Relaxed structures: Ti3Sn

In Ti3Sn, one Sn atom in 8 was replaced by V or Cr. All runs used one cell of 32 atoms, in which the atoms and the lattice relaxed.

Ti3Sn (Pm-3m), relaxed in N12 (VASP):
{"group": "Pm-3m", "cell": {"a": 4.113}, "sites": [["Sn", "1a", 0, 0, 0], ["Ti", "3c", 0, 0.5, 0.5]]}

V substituting for Sn in Ti3Sn (Pm-3m), 1 in 8, relaxed in r2SCAN (VASP):
{"group": "Pm-3m", "cell": {"a": 8.283}, "sites": [["Sn", "1b", 0.5, 0.5, 0.5], ["Sn", "3c", 0, 0.5, 0.5], ["Sn", "3d", 0, 0, 0.5], ["Ti", "12i", 0, 0.2408, 0.2408], ["Ti", "12j", 0.2482, 0.2482, 0.5], ["V", "1a", 0, 0, 0]]}

V substituting for Sn in Ti3Sn (Pm-3m), 1 in 8, relaxed in PBEsol (Quantum ESPRESSO):
{"group": "Pm-3m", "cell": {"a": 8.191}, "sites": [["Sn", "1b", 0.5, 0.5, 0.5], ["Sn", "3c", 0, 0.5, 0.5], ["Sn", "3d", 0, 0, 0.5], ["Ti", "12i", 0, 0.2409, 0.2409], ["Ti", "12j", 0.2481, 0.2481, 0.5], ["V", "1a", 0, 0, 0]]}

Cr substituting for Sn in Ti3Sn (Pm-3m), 1 in 8, relaxed in r2SCAN (VASP):
{"group": "Pm-3m", "cell": {"a": 8.268}, "sites": [["Cr", "1a", 0, 0, 0], ["Sn", "1b", 0.5, 0.5, 0.5], ["Sn", "3c", 0, 0.5, 0.5], ["Sn", "3d", 0, 0, 0.5], ["Ti", "12i", 0, 0.2395, 0.2395], ["Ti", "12j", 0.2479, 0.2479, 0.5]]}

Cr substituting for Sn in Ti3Sn (Pm-3m), 1 in 8, relaxed in PBEsol (Quantum ESPRESSO):
{"group": "Pm-3m", "cell": {"a": 8.178}, "sites": [["Cr", "1a", 0, 0, 0], ["Sn", "1b", 0.5, 0.5, 0.5], ["Sn", "3c", 0, 0.5, 0.5], ["Sn", "3d", 0, 0, 0.5], ["Ti", "12i", 0, 0.2398, 0.2398], ["Ti", "12j", 0.2479, 0.2479, 0.5]]}

Cr substituting for Sn in Ti3Sn (Pm-3m), 1 in 8, relaxed in N12 (VASP):
{"group": "Pm-3m", "cell": {"a": 8.178}, "sites": [["Cr", "1a", 0, 0, 0], ["Sn", "1b", 0.5, 0.5, 0.5], ["Sn", "3c", 0, 0.5, 0.5], ["Sn", "3d", 0, 0, 0.5], ["Ti", "12i", 0, 0.2413, 0.2413], ["Ti", "12j", 0.2481, 0.2481, 0.5]]}
